Relaxed structures: Ni7Si4

In Ni7Si4, one Ni atom in 21 (next to 3 Si) was replaced by Cu, Zn or Pt. All runs used one cell of 33 atoms, in which the atoms and the lattice relaxed.

Cu substituting for Ni (next to 3 Si) in Ni7Si4 (P-6m2), 1 in 21, relaxed in PBEsol (VASP):
{"group": "P-62m", "cell": {"a": 6.632, "c": 9.687}, "sites": [["Cu", "1b", 0, 0, 0.5], ["Ni", "2d", "1/3", "2/3", 0.5], ["Ni", "6i", 0, 0.3301, 0.3733], ["Ni", "6i", 0, 0.3356, 0.1206], ["Ni", "6i", 0, 0.6677, 0.245], ["Si", "2e", 0, 0, 0.2233], ["Si", "3f", 0, 0.666, 0], ["Si", "3g", 0, 0.6603, 0.5], ["Si", "4h", "1/3", "2/3", 0.2434]]}

Zn substituting for Ni (next to 3 Si) in Ni7Si4 (P-6m2), 1 in 21, relaxed in PBEsol (VASP):
{"group": "P-62m", "cell": {"a": 6.649, "c": 9.69}, "sites": [["Ni", "2d", "1/3", "2/3", 0.5], ["Ni", "6i", 0, 0.3283, 0.3737], ["Ni", "6i", 0, 0.3377, 0.1209], ["Ni", "6i", 0, 0.6696, 0.2453], ["Si", "2e", 0, 0, 0.2072], ["Si", "3f", 0, 0.6645, 0], ["Si", "3g", 0, 0.6517, 0.5], ["Si", "4h", "1/3", "2/3", 0.2438], ["Zn", "1b", 0, 0, 0.5]]}

Pt substituting for Ni (next to 3 Si) in Ni7Si4 (P-6m2), 1 in 21, relaxed in PBEsol (VASP):
{"group": "P-62m", "cell": {"a": 6.671, "c": 9.733}, "sites": [["Ni", "2d", "1/3", "2/3", 0.5], ["Ni", "6i", 0, 0.3338, 0.1198], ["Ni", "6i", 0, 0.3439, 0.3702], ["Ni", "6i", 0, 0.6686, 0.2424], ["Pt", "1b", 0, 0, 0.5], ["Si", "2e", 0, 0, 0.226], ["Si", "3f", 0, 0.6653, 0], ["Si", "3g", 0, 0.6528, 0.5], ["Si", "4h", "1/3", "2/3", 0.2427]]}
